Relaxed structures: BiSbS3

In a sheet of BiSbS3, a fraction x of the S atoms was replaced by Se. Every composition used one cell of 10 atoms with 6 of these sites, and the atoms and the in-plane lattice relaxed.

A sheet of BiSbSeS2, relaxed in PBE (VASP):
10
Lattice="0 4.0238 0 -6.9867 0 0 0 0 19.6855" pbc="T T F"
Se -5.911 2.012 6.384
S -2.259 0 6.62
Bi -4.661 0 7.995
Sb -1.175 2.012 8.026
S 0 0 9.843
S -3.493 2.012 9.843
Bi -2.326 0 11.69
Sb -5.812 2.012 11.66
S -4.728 0 13.065
Se -1.076 2.012 13.302

A sheet of Bi2Sb2Se3S3, relaxed in PBE (VASP):
10
Lattice="0 4.049 0 -7.0253 0 0 0 0 19.7671" pbc="T T F"
Se -5.959 2.025 6.342
S -2.264 0 6.651
Bi -4.717 0 7.942
Sb -1.163 2.025 8.042
S 0 0 9.884
Se -3.513 2.025 9.884
Sb -5.862 2.025 11.725
Bi -2.308 0 11.826
S -4.762 0 13.116
Se -1.066 2.025 13.425

A sheet of Bi2Sb2Se5S, relaxed in PBE (VASP):
10
Lattice="0 4.1007 0 -7.1111 0 0 0 0 19.8487" pbc="T T F"
Se -6.026 2.05 6.436
Se -2.291 0 6.547
Bi -4.79 0 8.022
Sb -1.154 2.05 8.096
S 0 0 9.924
Se -3.556 2.05 9.924
Bi -2.322 0 11.827
Sb -5.957 2.05 11.752
Se -4.82 0 13.302
Se -1.085 2.05 13.413
